Relaxed structures: K2PtH6

Biaxial strain was applied to K2PtH6 in the (110) plane. Positive strain is tensile. The atoms and the rest of the lattice relaxed, so that the only stress is the imposed one.

K2PtH6 (Fm-3m), relaxed in PBE (GPAW):
{"group": "Fm-3m", "cell": {"a": 8.173}, "sites": [["H", "24e", 0, 0, 0.2019], ["K", "8c", 0.25, 0.25, 0.25], ["Pt", "4a", 0, 0, 0]]}

K2PtH6 (Fm-3m), -1.2% biaxial strain in the (110) plane, relaxed in PBE (GPAW):
{"group": "Immm", "cell": {"a": 5.71, "b": 5.832, "c": 8.075}, "sites": [["H", "4i", 0, 0, 0.2043], ["H", "8n", 0.2042, 0.2001, 0], ["K", "4j", 0, 0.5, 0.2478], ["Pt", "2a", 0, 0, 0]]}

K2PtH6 (Fm-3m), +1.2% biaxial strain in the (110) plane, relaxed in PBE (GPAW):
{"group": "Immm", "cell": {"a": 5.729, "b": 5.849, "c": 8.271}, "sites": [["H", "4i", 0, 0, 0.1995], ["H", "8n", 0.2036, 0.1997, 0], ["K", "4j", 0, 0.5, 0.2481], ["Pt", "2a", 0, 0, 0]]}

K2PtH6 (Fm-3m), +2.4% biaxial strain in the (110) plane, relaxed in PBE (GPAW):
{"group": "Immm", "cell": {"a": 5.682, "b": 5.918, "c": 8.369}, "sites": [["H", "4i", 0, 0, 0.1972], ["H", "8n", 0.2053, 0.1975, 0], ["K", "4j", 0, 0.5, 0.2464], ["Pt", "2a", 0, 0, 0]]}

K2PtH6 (Fm-3m), +2.4% biaxial strain in the (110) plane, other dimensions held, relaxed in PBE (GPAW):
{"group": "Immm", "cell": {"a": 5.779, "b": 5.918, "c": 8.369}, "sites": [["H", "4i", 0, 0, 0.1973], ["H", "8n", 0.2019, 0.1975, 0], ["K", "4j", 0, 0.5, 0.2481], ["Pt", "2a", 0, 0, 0]]}
